Rb6MnO4 (P63mc)

This crystal was modelled from Na6MnO4 (P63mc) by replacing Na by Rb.

How was it computed?
PBEsol: plane-wave DFT, gave the structure
PET-OMat-S: machine-learned potential, relaxed for itself

Computing times, on virtual CPUs of a shared Intel Xeon (Granite Rapids) server
Method | k-points | One run
PBEsol | 4×4×5 | 96 s on 6 CPUs
r2SCAN | 4×4×5 | 4.6 min on 2 CPUs
PET-OMat-S | n/a | under 1 s on 1 CPU
One run is the wall time to compute the 22-atom cell from scratch, at fixed geometry with those k-points, plus any analysis of its bands, orbitals and charges, which differs between methods.

The formation energy's elemental references include antiferromagnetic fcc Mn. Bulk Rb6MnO4 was computed with parallel spins. At its relaxed geometry under PBEsol, one antiparallel start ends about 15 meV per magnetic atom lower, so the moment, gap and stability given are not the ground state's.

Where are the atoms?
The crystal is hexagonal, P63mc (No. 186), with a = 8.970 Å, c = 6.808 Å. Its sites are O 2b (1/3, 2/3, 0.455), 6c (0.4226, 0.2113, 0.345); Rb 6c (0.0770, 0.5385, 0.142), 6c (0.1450, 0.2900, 0.476); Mn 2b (2/3, 1/3, 0.248).

What does the calculation predict?
Formation energy (eV/atom): PBEsol gives −1.111
Spin moment per atom (μB): PBEsol gives 0.45
Volume per atom (Å³): PBEsol gives 21.56, PET-OMat-S gives 23.02
Bulk modulus (GPa): PET-OMat-S gives 25

It has no band gap in PBEsol.

What is known of its stability?
At 0 K, PET-OMat-S finds no imaginary vibration in a supercell of 44 atoms.